Relaxed structures: HfTaV2Ge2

In HfTaV2Ge2, a fraction x of the Hf atoms was replaced by Zr. Every composition used one cell of 12 atoms with 2 of these sites, and the atoms and the lattice relaxed.

HfTaV2Ge2 (P4mm), relaxed in SCAN+rVV10 (VASP):
{"group": "P4mm", "cell": {"a": 3.6, "c": 7.121}, "sites": [["Ge", "1a", 0, 0, 0.8877], ["Ge", "1b", 0.5, 0.5, 0.378], ["Hf", "1b", 0.5, 0.5, 0.9999], ["Ta", "1a", 0, 0, 0.2713], ["V", "2c", 0, 0.5, 0.6327]]}

HfZrTa2V4Ge4 (I4mm), relaxed in PBEsol (our DFT code):
{"group": "I4mm", "cell": {"a": 5.108, "c": 14.281}, "sites": [["Ge", "2a", 0, 0, 0.1899], ["Ge", "2a", 0, 0, 0.6896], ["Ge", "4b", 0, 0.5, 0.4432], ["Hf", "2a", 0, 0, 0.4995], ["Ta", "4b", 0, 0.5, 0.1367], ["V", "8c", 0.2498, 0.2498, 0.316], ["Zr", "2a", 0, 0, 0.9997]]}

HfZrTa2V4Ge4 (I4mm), relaxed in SCAN+rVV10 (VASP):
{"group": "I4mm", "cell": {"a": 5.106, "c": 14.285}, "sites": [["Ge", "2a", 0, 0, 0.1898], ["Ge", "2a", 0, 0, 0.689], ["Ge", "4b", 0, 0.5, 0.4432], ["Hf", "2a", 0, 0, 0.4998], ["Ta", "4b", 0, 0.5, 0.1364], ["V", "8c", 0.2499, 0.2499, 0.316], ["Zr", "2a", 0, 0, 0.0003]]}

HfZrTa2V4Ge4 (I4mm), relaxed in HSE06 (our DFT code):
{"group": "I4mm", "cell": {"a": 5.125, "c": 14.372}, "sites": [["Ge", "2a", 0, 0, 0.1906], ["Ge", "2a", 0, 0, 0.6906], ["Ge", "4b", 0, 0.5, 0.442], ["Hf", "2a", 0, 0, 0.5008], ["Ta", "4b", 0, 0.5, 0.1359], ["V", "8c", 0.2496, 0.2496, 0.3159], ["Zr", "2a", 0, 0, 0.0009]]}
